Crystal record: Cd6STe5 (C2/m)

Cd6STe5 was modelled from Pb6STe5 (C2/m; itself made from PbTe by substitution) by replacing Pb by Cd.

The geometry is from PBEsol (our DFT code, 420 eV cutoff) under symmetry constraints. Single-point runs followed with the hybrid HSE06 (our DFT code) and r2SCAN (VASP). Values from the machine-learned potential MACE-MPA-0 follow a separate relaxation.

Computing times, on virtual CPUs of a shared Intel Xeon server
Method | k-points | One run
PBEsol (our DFT code) | 7×4×7 | 2.3 min on 4 CPUs
r2SCAN (VASP) | 7×4×7 | not given
HSE06 (our DFT code) | 7×4×7 | 3 min on 16 CPUs
MACE-MPA-0 | n/a | under 1 s on 1 CPU
One run is the wall time to compute the 12-atom cell from scratch, at fixed geometry with those k-points, plus any analysis of its bands, orbitals and charges, which differs between methods.

A machine-learned potential finds that this structure, once disturbed, distorts and gains at least 60 meV per atom. The formation energy's elemental references include the S8 molecule. HSE06 tends to make a metal's bands too wide and its moments too large, so a GGA is often nearer to measurement. The density of states is a broadened average over interpolated bands, and can be 20% or more from the value at the Fermi level itself.

data_Cd6STe5
_symmetry_space_group_name_H-M 'C2/m'
_symmetry_Int_Tables_number 12
_cell_length_a 21.731
_cell_length_b 4.133
_cell_length_c 7.275
_cell_angle_alpha 90
_cell_angle_beta 109.07
_cell_angle_gamma 90
loop_
_atom_site_label
_atom_site_fract_x
_atom_site_fract_y
_atom_site_fract_z
S1 0 0 0
Te1 0.6674 0 0.0019
Te2 0 0.5 0.5
Te3 0.161 0 0.4848
Cd1 0.0805 0 0.7669
Cd2 0.2541 0 0.2697
Cd3 0.5741 0 0.2199

At 0 K, MACE-MPA-0 finds it unstable, with imaginary vibration at the zone centre (down to 43i cm⁻¹).

Property | Method and value
Formation energy (eV/atom) | PBEsol gives −0.286, MACE-MPA-0 gives −0.326
Volume per atom (Å³) | PBEsol gives 25.73, MACE-MPA-0 gives 27.65
Bulk modulus (GPa) | MACE-MPA-0 gives 42
Density of states within 0.4 eV of E_F (states/eV per atom) | PBEsol gives 0.37, HSE06 gives 0.26, r2SCAN gives 0.32

It has no band gap in PBEsol, and the states at the Fermi level are mainly Te p. It has none in HSE06 either.